Crystal record: Sr2IrRuFe2Ge4 (C222)

This crystal was modelled from SrRuFeGe2 (I-4m2) by replacing 50% of the Ru by Ir in an ordered pattern.

Our DFT code relaxed the cell in r2SCAN, with our DFT code's soft PAW datasets, plane waves to 500 eV, Gaussian smearing of 0.1 eV. A copy was also relaxed with the hybrid HSE06 (our DFT code), PBEsol (our DFT code) and the machine-learned potential MACE-MPA-0.

Computing times, on virtual CPUs of a shared AMD EPYC server
Method | k-points | One run
r2SCAN (our DFT code) | 6×5×6 | 3.7 min on 1 CPU
PBEsol (our DFT code) | 6×5×6 | 2.5 min on 1 CPU
r2SCAN (VASP) | 6×5×6 | not given
HSE06 (our DFT code) | 6×5×6 | 4 min on 12 CPUs
MACE-MPA-0 | n/a | under 1 s on 1 CPU
PBEsol+DMFT (w2dynamics) | 6×6×6 | not given
One run is the wall time to compute the 10-atom cell from scratch, at fixed geometry with those k-points, plus any analysis of its bands, orbitals and charges, which differs between methods. DMFT's k-points and times are for primitive cells, which can have fewer atoms, and one run covers its bands and all the iterations of its loop.

r2SCAN tends to overstate a metal's moments. HSE06 tends to make a metal's bands too wide and its moments too large, so a GGA is often nearer to measurement. The density of states is a broadened average over interpolated bands, and can be 20% or more from the value at the Fermi level itself. Bulk Sr2IrRuFe2Ge4 was computed with parallel spins. At its relaxed geometry under PBEsol, the lower of two antiparallel starts ends within 15 meV per magnetic atom, so the true order is left open. That test may not hold for r2SCAN, which finds much larger moments.

Orthorhombic, C222 (No. 21), with a = 5.815 Å, b = 11.127 Å, c = 5.811 Å
Fe 2a (0, 0, 0), 2c (0, 1/2, 1/2)
Ge 8l (0.248, 0.1215, 0.252)
Sr 4k (1/4, 3/4, 0.248)
Ir 2b (0, 1/2, 0)
Ru 2d (0, 0, 1/2)

Property | r2SCAN | HSE06 | PBEsol | MACE-MPA-0
Formation energy (eV/atom) | −0.427 | −0.439 | −0.434 | −0.412
Spin moment per atom (μB) | 0.50 | 0.61 | 0.23 | n/a
Volume per atom (Å³) | 18.80 | 18.83 | 17.98 | 19.23
Bulk modulus (GPa) | n/a | n/a | 93 | 71
Density of states within 0.4 eV of E_F (states/eV per atom) | 0.54 | 0.33 | 0.73 | n/a
Shear modulus (GPa) | n/a | n/a | 53 | 40

It has no band gap in r2SCAN. It has none in HSE06 either. Local-orbital PBEsol in the program CP2K has no result, as it didn't converge within the allowed steps. Dynamical mean-field theory (PBEsol+DMFT in w2dynamics; U = 6.6 eV and J = 0.82 eV on Fe d; U = 4.7 eV and J = 0.62 eV on Ru d) describes the paramagnet at 600 K. Such results depend on U and J. The paramagnet is a metal whose quasiparticles are damped, so its mass enhancement is rough. It has a mass enhancement of 2.7 and unscreened d moments of up to 1.5 μB.

At 0 K, r2SCAN finds no imaginary vibration at the zone centre.